Monoclinic Nb2HfN3 from first principles

This crystal was built from Nb2VN3 (C2/m; itself made from NbN by substitution) by replacing V by Hf.

How was it computed?
Structure relaxed by PBEsol in a DFT program. Relaxed separately: the machine-learned potential PET-MAD-S 1.6 and r2SCAN.

Computing times, on virtual CPUs of a shared Intel Xeon (Granite Rapids) server
Method | k-points | One run
PBEsol | 11×11×11 | 6.3 min on 2 CPUs
r2SCAN | 11×11×11 | 88 s on 8 CPUs
PET-MAD-S 1.6 | n/a | under 1 s on 1 CPU
One run is the wall time to compute the 12-atom cell from scratch, at fixed geometry with those k-points, plus any analysis of its bands, orbitals and charges, which differs between methods.

A machine-learned potential finds that this structure, once disturbed, distorts and gains at least 17 meV per atom. The density of states is a broadened average over interpolated bands, and can be 20% or more from the value at the Fermi level itself.

Where are the atoms?
{"space_group": "C2/m (No. 12)", "abc_angstrom": [10.397, 3.114, 8.842], "angles": [90, 114.86, 90], "sites": [["N", "4i", 0.1696, 0, 0.0846], ["N", "4i", 0.4972, 0, 0.2491], ["N", "4i", 0.1697, 0, 0.5854], ["Hf", "4i", 0.1651, 0, 0.8294], ["Nb", "4i", 0.16, 0, 0.3344], ["Nb", "2d", 0, 0.5, 0.5], ["Nb", "2b", 0, 0.5, 0]]}

What does the calculation predict?
Property | Method and value
Formation energy (eV/atom) | PBEsol gives −1.417, PET-MAD-S 1.6 gives −1.426, r2SCAN gives −1.395
Volume per atom (Å³) | PBEsol gives 10.82, PET-MAD-S 1.6 gives 11.07, r2SCAN gives 11.07
Bulk modulus (GPa) | PET-MAD-S 1.6 gives 248
Density of states within 0.4 eV of E_F (states/eV per atom) | PBEsol gives 0.38, r2SCAN gives 0.35

It has no band gap in PBEsol, and the states at the Fermi level are mainly Nb d.

What is known of its stability?
At 0 K, PET-MAD-S 1.6 finds it unstable, with imaginary vibration at the zone centre (down to 131i cm⁻¹).